Relaxed structures: MgAg6Cl8

In MgAg6Cl8, one Cl atom in 16 (6-fold site) was replaced by S or Se. All runs used one cell of 30 atoms, in which the atoms and the lattice relaxed.

MgAg6Cl8 (I4/mmm), relaxed in PBEsol (VASP):
{"group": "I4/mmm", "cell": {"a": 7.672, "c": 10.847}, "sites": [["Ag", "4c", 0, 0.5, 0], ["Ag", "8f", 0.25, 0.25, 0.25], ["Cl", "4d", 0, 0.5, 0.25], ["Cl", "4e", 0, 0, 0.2322], ["Cl", "8h", 0.2321, 0.2321, 0], ["Mg", "2a", 0, 0, 0]]}

S substituting for Cl (6-fold site) in MgAg6Cl8 (I4/mmm), 1 in 16, relaxed in PBEsol (VASP):
30
Lattice="-0.0046 -0.0008 7.7845 7.6316 0.0989 -0.0046 0.1402 10.7767 -0.0012" pbc="T T T"
Cl 0.16 2.506 0.004
Cl 3.918 2.82 -0.001
Ag 3.96 10.795 -0.001
Cl 5.862 0.18 1.686
Cl 2.008 10.721 1.787
Ag 5.882 2.806 1.92
Ag 5.742 8.189 1.93
Ag 2.058 2.626 1.959
Cl 2.142 5.316 2.08
Cl 5.743 5.401 2.147
Ag 1.495 7.974 2.335
Ag 7.592 0.147 3.881
Cl 0.154 2.576 3.888
Cl 3.959 2.848 3.876
Mg 3.903 5.352 3.882
Ag 0.116 5.92 3.927
Cl 3.716 7.851 3.89
S 7.184 8.523 3.876
Ag 1.536 8.045 5.403
Cl 2.116 5.3 5.662
Cl 5.708 5.384 5.656
Ag 2.057 2.639 5.82
Ag 5.744 8.185 5.827
Ag 5.875 2.796 5.851
Cl 2.018 10.753 5.992
Cl 5.865 0.183 6.077
Ag 3.857 5.433 7.777
Cl 4.163 8.011 7.771
Cl 0.33 8.257 7.753
Mg 0.241 10.769 7.779

Se substituting for Cl (6-fold site) in MgAg6Cl8 (I4/mmm), 1 in 16, relaxed in PBEsol (VASP):
30
Lattice="0 0 7.6559 7.6545 -0.0003 0 -0.0004 10.895 0" pbc="T T T"
Ag 3.813 0.023 0.011
Mg 7.641 0.048 0.011
Cl 7.642 2.559 0.011
Cl 3.813 2.733 0.011
Ag 3.808 5.439 0.011
Cl 3.811 8.176 0.011
Cl 7.641 8.41 0.011
Cl 1.786 0.053 1.773
Cl 5.842 0.054 1.772
Ag 1.901 2.728 1.925
Ag 5.726 2.731 1.923
Cl 2.048 5.405 2.042
Cl 5.573 5.408 2.04
Ag 1.86 8.179 1.966
Ag 5.764 8.176 1.965
Cl 7.639 2.727 3.839
Cl 3.813 2.9 3.839
Mg 3.812 5.41 3.839
Ag 7.64 5.514 3.839
Cl 3.814 7.943 3.839
Se 7.638 8.179 3.839
Ag 7.638 10.841 3.839
Cl 2.048 5.405 5.636
Cl 5.573 5.408 5.637
Ag 1.86 8.179 5.711
Ag 5.764 8.176 5.713
Ag 1.901 2.728 5.753
Ag 5.726 2.731 5.755
Cl 1.786 0.053 5.905
Cl 5.842 0.054 5.906
